Relaxed structures: Au4InSn

Biaxial strain was applied to Au4InSn in the (001) plane. Positive strain is tensile. Indices refer to the conventional cell of the ordered crystal (C2). The atoms and the rest of the lattice relaxed, so that the only stress is the imposed one.

Au4InSn (C2), -0.8% biaxial strain in the (001) plane, relaxed in PBEsol (GPAW):
{"group": "C2", "cell": {"a": 8.638, "b": 4.879, "c": 6.476, "beta": 121.54}, "sites": [["Au", "4c", 0.1615, 0.5457, 0.9868], ["Au", "4c", 0.162, 0.2877, 0.488], ["In", "2b", 0, 0.7911, 0.5], ["Sn", "2a", 0, 0.0421, 0]]}

Au4InSn (C2), +0.8% biaxial strain in the (001) plane, relaxed in PBEsol (GPAW):
{"group": "C2", "cell": {"a": 8.777, "b": 4.958, "c": 6.369, "beta": 122.94}, "sites": [["Au", "4c", 0.1618, 0.5396, 0.9862], ["Au", "4c", 0.165, 0.2932, 0.496], ["In", "2b", 0, 0.7981, 0.5], ["Sn", "2a", 0, 0.0361, 0]]}

Au4InSn (C2), +1.6% biaxial strain in the (001) plane, relaxed in PBEsol (GPAW):
{"group": "C2", "cell": {"a": 8.846, "b": 4.997, "c": 6.328, "beta": 123.89}, "sites": [["Au", "4c", 0.1626, 0.5359, 0.9878], ["Au", "4c", 0.1657, 0.2968, 0.498], ["In", "2b", 0, 0.8015, 0.5], ["Sn", "2a", 0, 0.0331, 0]]}

Au4InSn (C2), +1.6% biaxial strain in the (001) plane, other dimensions held, relaxed in PBEsol (GPAW):
{"group": "C2", "cell": {"a": 8.847, "b": 4.997, "c": 6.457, "beta": 122.83}, "sites": [["Au", "4c", 0.1622, 0.5506, 0.9869], ["Au", "4c", 0.1638, 0.2827, 0.493], ["In", "2b", 0, 0.7886, 0.5], ["Sn", "2a", 0, 0.0448, 0]]}
